Relaxed structures: AlSCl

A uniaxial stress strained AlSCl along [1-100]. Positive strain is tensile. Indices refer to the conventional cell of the ordered crystal (P3m1). The atoms and the rest of the lattice relaxed, so that the only stress is the imposed one.

AlSCl (P3m1), relaxed in rVV10 (our DFT code):
{"group": "P3m1", "cell": {"a": 3.652, "c": 6.103}, "sites": [["Al", "1a", 0, 0, 0.0073], ["Cl", "1a", 0, 0, 0.6629], ["S", "1b", "1/3", "2/3", 0.1658]]}

AlSCl (P3m1), relaxed in r2SCAN+D3(BJ) (our DFT code):
{"group": "P3m1", "cell": {"a": 3.618, "c": 6.139}, "sites": [["Al", "1a", 0, 0, 0.0065], ["Cl", "1a", 0, 0, 0.6677], ["S", "1b", "1/3", "2/3", 0.1618]]}

AlSCl (P3m1), relaxed in LDA (GPAW):
{"group": "P3m1", "cell": {"a": 3.573, "c": 5.946}, "sites": [["Al", "1a", 0, 0, 0.007], ["Cl", "1a", 0, 0, 0.6573], ["S", "1b", "1/3", "2/3", 0.1716]]}

AlSCl (P3m1), +0.5% uniaxial strain along [1-100], relaxed in HSE06+D3 (VASP):
{"group": "Cm", "cell": {"a": 6.308, "b": 3.619, "c": 6.315, "beta": 90.02}, "sites": [["Al", "2a", 0.0003, 0, 0.9953], ["Cl", "2a", 0.499, 0.5, 0.3239], ["S", "2a", 0.1674, 0.5, 0.8448]]}

AlSCl (P3m1), +0.5% uniaxial strain along [1-100], relaxed in rVV10 (our DFT code):
{"group": "Cm", "cell": {"a": 6.356, "b": 3.646, "c": 6.099, "beta": 90.0}, "sites": [["Al", "2a", 0.0004, 0, 0.0075], ["Cl", "2a", 0.4987, 0.5, 0.6629], ["S", "2a", 0.1676, 0.5, 0.1656]]}

AlSCl (P3m1), +0.5% uniaxial strain along [1-100], relaxed in r2SCAN+D3(BJ) (our DFT code):
{"group": "Cm", "cell": {"a": 6.299, "b": 3.613, "c": 6.134, "beta": 90.01}, "sites": [["Al", "2a", 0.0003, 0, 0.9932], ["Cl", "2a", 0.4988, 0.5, 0.3324], ["S", "2a", 0.1675, 0.5, 0.8384]]}

AlSCl (P3m1), +0.5% uniaxial strain along [1-100], relaxed in LDA (GPAW):
{"group": "Cm", "cell": {"a": 6.219, "b": 3.567, "c": 5.943, "beta": 90.01}, "sites": [["Al", "2a", 0.0002, 0, 0.9927], ["Cl", "2a", 0.4989, 0.5, 0.3426], ["S", "2a", 0.1676, 0.5, 0.8286]]}

AlSCl (P3m1), +1% uniaxial strain along [1-100], relaxed in HSE06+D3 (VASP):
{"group": "Cm", "cell": {"a": 6.34, "b": 3.614, "c": 6.311, "beta": 90.04}, "sites": [["Al", "2a", 0.0006, 0, 0.005], ["Cl", "2a", 0.4976, 0.5, 0.6761], ["S", "2a", 0.1685, 0.5, 0.155]]}

AlSCl (P3m1), +1% uniaxial strain along [1-100], relaxed in rVV10 (our DFT code):
{"group": "Cm", "cell": {"a": 6.388, "b": 3.641, "c": 6.094, "beta": 90.01}, "sites": [["Al", "2a", 0.0007, 0, 0.0078], ["Cl", "2a", 0.4975, 0.5, 0.6628], ["S", "2a", 0.1685, 0.5, 0.1654]]}

AlSCl (P3m1), +1% uniaxial strain along [1-100], relaxed in r2SCAN+D3(BJ) (our DFT code):
{"group": "Cm", "cell": {"a": 6.33, "b": 3.608, "c": 6.13, "beta": 90.02}, "sites": [["Al", "2a", 0.0006, 0, 0.9929], ["Cl", "2a", 0.4977, 0.5, 0.3324], ["S", "2a", 0.1684, 0.5, 0.8387]]}

AlSCl (P3m1), +1% uniaxial strain along [1-100], relaxed in LDA (GPAW):
{"group": "Cm", "cell": {"a": 6.25, "b": 3.563, "c": 5.935, "beta": 90.04}, "sites": [["Al", "2a", 0.0006, 0, 0.9924], ["Cl", "2a", 0.4976, 0.5, 0.3428], ["S", "2a", 0.1684, 0.5, 0.8288]]}

AlSCl (P3m1), +1.5% uniaxial strain along [1-100], relaxed in HSE06+D3 (VASP):
{"group": "Cm", "cell": {"a": 6.371, "b": 3.609, "c": 6.307, "beta": 90.04}, "sites": [["Al", "2a", 0.0009, 0, 0.0052], ["Cl", "2a", 0.4965, 0.5, 0.6761], ["S", "2a", 0.1693, 0.5, 0.1547]]}

AlSCl (P3m1), +1.5% uniaxial strain along [1-100], relaxed in rVV10 (our DFT code):
{"group": "Cm", "cell": {"a": 6.42, "b": 3.636, "c": 6.089, "beta": 90.01}, "sites": [["Al", "2a", 0.001, 0, 0.008], ["Cl", "2a", 0.4964, 0.5, 0.6627], ["S", "2a", 0.1693, 0.5, 0.1653]]}

AlSCl (P3m1), +1.5% uniaxial strain along [1-100], relaxed in r2SCAN+D3(BJ) (our DFT code):
{"group": "Cm", "cell": {"a": 6.361, "b": 3.604, "c": 6.125, "beta": 90.03}, "sites": [["Al", "2a", 0.0009, 0, 0.9927], ["Cl", "2a", 0.4966, 0.5, 0.3324], ["S", "2a", 0.1692, 0.5, 0.8389]]}

AlSCl (P3m1), +1.5% uniaxial strain along [1-100], relaxed in LDA (GPAW):
{"group": "Cm", "cell": {"a": 6.281, "b": 3.558, "c": 5.931, "beta": 90.08}, "sites": [["Al", "2a", 0.0009, 0, 0.9921], ["Cl", "2a", 0.4965, 0.5, 0.3428], ["S", "2a", 0.1693, 0.5, 0.829]]}

AlSCl (P3m1), +1.5% uniaxial strain along [1-100], other dimensions held, relaxed in rVV10 (our DFT code):
{"group": "Cm", "cell": {"a": 6.42, "b": 3.652, "c": 6.104, "beta": 90.0}, "sites": [["Al", "2a", 0.0008, 0, 0.992], ["Cl", "2a", 0.4972, 0.5, 0.3364], ["S", "2a", 0.1687, 0.5, 0.8356]]}

AlSCl (P3m1), +1.5% uniaxial strain along [1-100], other dimensions held, relaxed in r2SCAN+D3(BJ) (our DFT code):
{"group": "Cm", "cell": {"a": 6.361, "b": 3.619, "c": 6.138, "beta": 90.0}, "sites": [["Al", "2a", 0.0007, 0, 0.9926], ["Cl", "2a", 0.4972, 0.5, 0.3317], ["S", "2a", 0.1687, 0.5, 0.8397]]}

AlSCl (P3m1), +1.5% uniaxial strain along [1-100], other dimensions held, relaxed in LDA (GPAW):
{"group": "Cm", "cell": {"a": 6.281, "b": 3.573, "c": 5.946, "beta": 90.0}, "sites": [["Al", "2a", 0.0008, 0, 0.9921], ["Cl", "2a", 0.497, 0.5, 0.3419], ["S", "2a", 0.1689, 0.5, 0.83]]}
